Orthorhombic Ti2CSi from first principles

The starting structure is that of TiSi (Pnma), with half of the Si replaced by C in one ordered arrangement.

How was it computed?
The geometry is from PBEsol (420 eV cutoff) under symmetry constraints. Values from the machine-learned potential PET-OMat-S follow a separate relaxation.

Computing times, on virtual CPUs of a shared Intel Xeon (Granite Rapids) server
Method | k-points | One run
PBEsol | 13×9×7 | 2.5 min on 1 CPU
r2SCAN | 13×9×7 | 85 s on 4 CPUs
PET-OMat-S | n/a | under 1 s on 1 CPU
One run is the wall time to compute the 8-atom cell from scratch, at fixed geometry with those k-points, plus any analysis of its bands, orbitals and charges, which differs between methods.

The density of states is a broadened average over interpolated bands, and can be 20% or more from the value at the Fermi level itself. The formation energy's elemental references include diamond-cubic C.

Where are the atoms?
The crystal is orthorhombic (Pmc21). Its primitive cell in JSON:
{"lattice_angstrom": [[3.1662, 0.0, 0.0], [0.0, 4.6836, 0.0], [0.0, 0.0, 6.2607]], "species": ["C", "C", "Si", "Si", "Ti", "Ti", "Ti", "Ti"], "fractional": [[0.0, 0.6185, 0.5409], [0.0, 0.3815, 0.0409], [0.5, 0.8724, 0.4651], [0.5, 0.1277, 0.9651], [0.0, 0.1578, 0.6697], [0.5, 0.3784, 0.3242], [0.5, 0.6216, 0.8242], [0.0, 0.8422, 0.1697]]}

What does the calculation predict?
Formation energy (eV/atom): PBEsol gives −0.573, PET-OMat-S gives −0.480
Volume per atom (Å³): PBEsol gives 11.61, PET-OMat-S gives 12.02
Bulk modulus (GPa): PBEsol gives 203
Density of states at E_F (states/eV per atom): PBEsol gives 0.26
Shear modulus (GPa): PBEsol gives 137
Debye temperature from elasticity (K): PBEsol gives 772

It has no band gap in PBEsol, and the states at the Fermi level are mainly Ti d.

What is known of its stability?
At 0 K, PBEsol finds no imaginary vibration at the zone centre, though PET-OMat-S finds it unstable against strain.